Relaxed structures: TiSn2S3Se3

A uniaxial stress strained a sheet of TiSn2S3Se3 along a shortest lattice vector. Positive strain is tensile. The atoms and the rest of the lattice relaxed, so that the only stress is the imposed one.

A sheet of TiSn2S3Se3, relaxed in r2SCAN (VASP):
9
Lattice="6.4225 0 0 -3.2112 5.562 0 0 0 15.9733" pbc="T T F"
Se 0.987 1.999 6.514
Se -1.973 3.708 6.514
Se 0.987 5.417 6.514
Sn 0 0 7.951
Sn 3.211 1.854 7.951
Ti 0 3.708 8.357
S -1.064 1.865 9.459
S 2.128 3.708 9.459
S -1.064 5.551 9.459

A sheet of TiSn2S3Se3, relaxed in PBEsol (VASP):
9
Lattice="6.3667 0 0 -3.1833 5.5137 0 0 0 15.9733" pbc="T T F"
Se 0.947 2.035 6.509
Se -1.895 3.676 6.509
Se 0.947 5.317 6.509
Sn 0 0 7.925
Sn 3.183 1.838 7.925
Ti 0 3.676 8.417
S -1.061 1.839 9.461
S 2.121 3.676 9.461
S -1.061 5.513 9.461

A sheet of TiSn2S3Se3, relaxed in WC (GPAW):
9
Lattice="6.3687 0 0 -3.1843 5.5154 0 0 0 15.9733" pbc="T T F"
Se 0.95 2.031 6.508
Se -1.9 3.677 6.508
Se 0.95 5.323 6.508
Sn 0 0 7.926
Sn 3.184 1.838 7.926
Ti 0 3.677 8.415
S 2.123 0 9.462
S -1.061 1.839 9.462
S 2.123 3.677 9.462

A sheet of TiSn2S3Se3, -1% uniaxial strain along a shortest lattice vector, relaxed in r2SCAN (VASP):
9
Lattice="6.3581 0 0 -3.179 5.5802 0 0 0 15.9733" pbc="T T F"
Se 0.975 2.006 6.512
Se -1.952 3.72 6.505
Se 0.975 5.434 6.512
Sn 3.185 1.862 7.952
Sn -3.173 5.579 7.952
Ti -0.008 3.72 8.355
S -1.054 1.87 9.466
S 2.108 3.72 9.46
S -1.054 5.57 9.466

A sheet of TiSn2S3Se3, -1% uniaxial strain along a shortest lattice vector, relaxed in PBEsol (VASP):
9
Lattice="6.3027 0 0 -3.1513 5.5339 0 0 0 15.9733" pbc="T T F"
Se 0.935 2.043 6.508
Se -1.878 3.689 6.498
Se 0.935 5.336 6.508
Sn 3.158 1.845 7.925
Sn -3.145 5.533 7.925
Ti -0.009 3.689 8.416
S 2.102 0.001 9.468
S -1.049 1.844 9.468
S 2.102 3.689 9.461

A sheet of TiSn2S3Se3, -1% uniaxial strain along a shortest lattice vector, relaxed in WC (GPAW):
9
Lattice="6.3049 0 0 -3.1525 5.5355 0 0 0 15.9733" pbc="T T F"
Se 0.936 2.04 6.506
Se -1.884 3.69 6.496
Se 0.936 5.341 6.506
Sn 3.159 1.846 7.928
Sn -3.146 5.535 7.928
Ti -0.008 3.69 8.413
S 2.104 0 9.47
S -1.049 1.845 9.47
S 2.103 3.69 9.463

A sheet of TiSn2S3Se3, -0.5% uniaxial strain along a shortest lattice vector, relaxed in r2SCAN (VASP):
9
Lattice="6.3902 0 0 -3.1951 5.5709 0 0 0 15.9733" pbc="T T F"
Se 0.981 2.003 6.513
Se -1.963 3.714 6.509
Se 0.981 5.425 6.513
Sn 3.198 1.858 7.952
Sn -3.192 5.57 7.952
Ti -0.004 3.714 8.356
S -1.06 1.867 9.462
S 2.118 3.714 9.46
S -1.06 5.561 9.462

A sheet of TiSn2S3Se3, -0.5% uniaxial strain along a shortest lattice vector, relaxed in PBEsol (VASP):
9
Lattice="6.3345 0 0 -3.1673 5.5235 0 0 0 15.9733" pbc="T T F"
Se 0.941 2.039 6.508
Se -1.886 3.682 6.504
Se 0.941 5.326 6.508
Sn 0.003 0 7.925
Sn 3.17 1.842 7.925
Ti -0.004 3.682 8.417
S 2.112 0 9.465
S -1.055 1.841 9.465
S 2.112 3.682 9.461

A sheet of TiSn2S3Se3, -0.5% uniaxial strain along a shortest lattice vector, relaxed in WC (GPAW):
9
Lattice="6.3368 0 0 -3.1684 5.5254 0 0 0 15.9733" pbc="T T F"
Se 0.943 2.036 6.507
Se -1.892 3.684 6.502
Se 0.943 5.332 6.507
Sn 0.003 0 7.927
Sn 3.172 1.842 7.927
Ti -0.004 3.684 8.414
S 2.113 0 9.466
S -1.055 1.842 9.466
S 2.113 3.684 9.463

A sheet of TiSn2S3Se3, +0.5% uniaxial strain along a shortest lattice vector, relaxed in r2SCAN (VASP):
9
Lattice="6.4544 0 0 -3.2272 5.5535 0 0 0 15.9733" pbc="T T F"
Se 0.992 1.996 6.515
Se -1.984 3.702 6.519
Se 0.992 5.409 6.515
Sn 6.451 0.001 7.951
Sn 3.224 1.85 7.951
Ti 0.003 3.702 8.358
S -1.069 1.862 9.455
S 2.139 3.702 9.457
S -1.069 5.542 9.455

A sheet of TiSn2S3Se3, +0.5% uniaxial strain along a shortest lattice vector, relaxed in PBEsol (VASP):
9
Lattice="6.3982 0 0 -3.1991 5.5044 0 0 0 15.9733" pbc="T T F"
Se 0.953 2.031 6.51
Se -1.904 3.67 6.515
Se 0.953 5.308 6.51
Sn 6.395 0 7.925
Sn 3.196 1.834 7.925
Ti 0.004 3.67 8.418
S -1.066 1.836 9.457
S 2.131 3.67 9.46
S -1.066 5.503 9.457

A sheet of TiSn2S3Se3, +0.5% uniaxial strain along a shortest lattice vector, relaxed in WC (GPAW):
9
Lattice="6.4005 0 0 -3.2002 5.5055 0 0 0 15.9733" pbc="T T F"
Se 0.957 2.027 6.509
Se -1.909 3.67 6.513
Se 0.957 5.313 6.509
Sn 6.397 0 7.926
Sn 3.197 1.835 7.926
Ti 0.004 3.67 8.416
S -1.067 1.836 9.459
S 2.132 3.67 9.462
S -1.067 5.505 9.459

A sheet of TiSn2S3Se3, +1% uniaxial strain along a shortest lattice vector, relaxed in r2SCAN (VASP):
9
Lattice="6.4865 0 0 -3.2433 5.5453 0 0 0 15.9733" pbc="T T F"
Se 0.998 1.993 6.517
Se -1.994 3.697 6.524
Se 0.998 5.401 6.517
Sn 6.48 0.001 7.951
Sn 3.237 1.847 7.951
Ti 0.007 3.697 8.359
S -1.073 1.86 9.452
S 2.15 3.697 9.456
S -1.073 5.534 9.452

A sheet of TiSn2S3Se3, +1% uniaxial strain along a shortest lattice vector, relaxed in PBEsol (VASP):
9
Lattice="6.43 0 0 -3.215 5.4954 0 0 0 15.9733" pbc="T T F"
Se 0.959 2.027 6.511
Se -1.913 3.664 6.52
Se 0.959 5.3 6.511
Sn 6.424 0.001 7.925
Sn 3.209 1.831 7.925
Ti 0.008 3.664 8.419
S -1.071 1.834 9.454
S 2.141 3.664 9.459
S -1.071 5.493 9.454

A sheet of TiSn2S3Se3, +1% uniaxial strain along a shortest lattice vector, relaxed in WC (GPAW):
9
Lattice="6.4323 0 0 -3.2162 5.4961 0 0 0 15.9733" pbc="T T F"
Se 0.963 2.023 6.51
Se -1.917 3.664 6.519
Se 0.963 5.305 6.51
Sn 6.426 0.001 7.927
Sn 3.21 1.831 7.927
Ti 0.007 3.664 8.416
S -1.072 1.834 9.455
S 2.142 3.664 9.461
S -1.072 5.495 9.455

A sheet of TiSn2S3Se3, +1% uniaxial strain along a shortest lattice vector, other dimensions held, relaxed in r2SCAN (VASP):
9
Lattice="6.4865 0 0 -3.2433 5.5619 0 0 0 15.9733" pbc="T T F"
Se 0.998 1.998 6.52
Se -1.995 3.708 6.525
Se 0.998 5.418 6.52
Sn 6.482 0.001 7.95
Sn 3.238 1.853 7.95
Ti 0.005 3.708 8.36
S -1.073 1.866 9.45
S -1.073 5.55 9.45
S 2.149 3.708 9.453

A sheet of TiSn2S3Se3, +1% uniaxial strain along a shortest lattice vector, other dimensions held, relaxed in PBEsol (VASP):
9
Lattice="6.43 0 0 -3.215 5.5134 0 0 0 15.9733" pbc="T T F"
Se 0.959 2.033 6.515
Se -1.914 3.676 6.521
Se 0.959 5.318 6.515
Sn 6.425 0.001 7.925
Sn 3.21 1.837 7.925
Ti 0.006 3.676 8.419
S -1.07 1.84 9.451
S 2.14 3.676 9.456
S -1.07 5.511 9.451

A sheet of TiSn2S3Se3, +1% uniaxial strain along a shortest lattice vector, other dimensions held, relaxed in WC (GPAW):
9
Lattice="6.4323 0 0 -3.2162 5.5154 0 0 0 15.9733" pbc="T T F"
Se 0.962 2.03 6.513
Se -1.919 3.677 6.52
Se 0.962 5.324 6.513
Sn 6.427 0.001 7.926
Sn 3.211 1.838 7.926
Ti 0.005 3.677 8.417
S -1.071 1.84 9.453
S 2.142 3.677 9.457
S -1.071 5.513 9.453
